CaNiSi2 (R3m)

This crystal was modelled from SrNiSi2 (R3m) by replacing Sr by Ca.

How was it computed?
r2SCAN: meta-GGA DFT, gave the structure
HSE06: hybrid DFT, relaxed for itself

Computing times, on virtual CPUs of a shared AMD EPYC server
Method | k-points | One run
r2SCAN | 12×12×12 | 51 s on 1 CPU
r2SCAN+rVV10 | 12×12×12 | 28 s on 1 CPU
HSE06 | 10×10×10 | 44 s on 6 CPUs
One run is the wall time to compute the 4-atom cell from scratch, at fixed geometry with those k-points, plus any analysis of its bands, orbitals and charges, which differs between methods.

The properties listed below are for a state with no moment on Ni. The plasma energy is the unscreened one, from the bands' slopes on the Fermi surface, which was sampled on a fine grid of its own, and not on the k-mesh. It is not the plasmon's energy, which is shifted by transitions between bands. Among metals that have been measured, Drude fits to optical data mostly come within 10% of such values for simple and noble metals. They are up to about 40% lower for transition metals and their compounds, and lower still for strongly correlated ones. The mean over directions is a root mean square, and can be far from the value in any one direction: here the values in the basal plane and along c differ by a factor of up to 1.5. The resistivity is only the part that phonons cause in a perfect, ordered crystal, by the Boltzmann equation with harmonic phonons and no thermal expansion. In tests, half of 74 compounds measured 1.1 to 2 times r2SCAN's value, or 1.2 to 2.1 times PBEsol's, in part from their defects. A quarter measured more, carbides often several times as much, and a few about a third less than was computed. The mean over directions is the inverse of the mean conductivity, and is near a polycrystal's value. HSE06 tends to make a metal's bands too wide and its moments too large, so a GGA is often nearer to measurement.

What does the calculation predict?
Property | Method and value
Formation energy (eV/atom) | r2SCAN gives −0.546, HSE06 gives −0.525
Volume per atom (Å³) | r2SCAN gives 17.75, HSE06 gives 17.81
Resistivity from phonons at 300 K (mean over directions), in μΩ cm | r2SCAN gives 20.1
Drude plasma energy (mean over directions), in eV | r2SCAN gives 3.99

It has no band gap in r2SCAN. It has none in HSE06 either.

What is known of its stability?
At 0 K, r2SCAN finds no imaginary vibration in a supercell of 256 atoms.

Where are the atoms?
The crystal is trigonal (R3m). Its primitive cell in POSCAR format:
CaNiSi2
1.0
3.8614 0 0
-1.9307 -3.3441 0
0 2.2294 -5.4998
Si Ni Ca
2 1 1
Direct
0.5389 0.0777 0.6166
0.7948 0.5896 0.3843
0.1831 0.3662 0.5494
0.9989 0.9979 0.9968